Relaxed structures: Zr2Ti3N5

Shear strain was applied to Zr2Ti3N5 between [0001] and [1-100]. The strain is the decrease of the right angle between them, in hundredths of a radian. Indices refer to the conventional cell of the ordered crystal (R-3m). On the cubic axes of the simpler crystal in which Ti and Zr aren't told apart, [0001] is of the type <111> and [1-100] is of the type <211>. Only the atoms relaxed in the strained cells.

Zr2Ti3N5 (R-3m), +1.5% shear strain between [0001] and [1-100], relaxed in LDA (Quantum ESPRESSO):
{"group": "C2/m", "cell": {"a": 5.298, "b": 3.058, "c": 12.555, "beta": 97.23}, "sites": [["N", "2a", 0, 0, 0], ["N", "4i", 0.1034, 0.5, 0.8119], ["N", "4i", 0.1983, 0, 0.5939], ["Ti", "2d", 0, 0.5, 0.5], ["Ti", "4i", 0.1982, 0.5, 0.0939], ["Zr", "4i", 0.0992, 0, 0.2972]]}

Zr2Ti3N5 (R-3m), +3% shear strain between [0001] and [1-100], relaxed in LDA (Quantum ESPRESSO):
{"group": "C2/m", "cell": {"a": 5.298, "b": 3.058, "c": 12.53, "beta": 96.38}, "sites": [["N", "2a", 0, 0, 0], ["N", "4i", 0.1028, 0.5, 0.8119], ["N", "4i", 0.1986, 0, 0.5939], ["Ti", "2d", 0, 0.5, 0.5], ["Ti", "4i", 0.1985, 0.5, 0.0939], ["Zr", "4i", 0.0994, 0, 0.2972]]}

Zr2Ti3N5 (R-3m), +4.5% shear strain between [0001] and [1-100], relaxed in LDA (Quantum ESPRESSO):
{"group": "C2/m", "cell": {"a": 5.299, "b": 3.058, "c": 12.505, "beta": 95.53}, "sites": [["N", "2a", 0, 0, 0], ["N", "4i", 0.1021, 0.5, 0.8119], ["N", "4i", 0.1989, 0, 0.5939], ["Ti", "2d", 0, 0.5, 0.5], ["Ti", "4i", 0.1987, 0.5, 0.0939], ["Zr", "4i", 0.0996, 0, 0.2972]]}
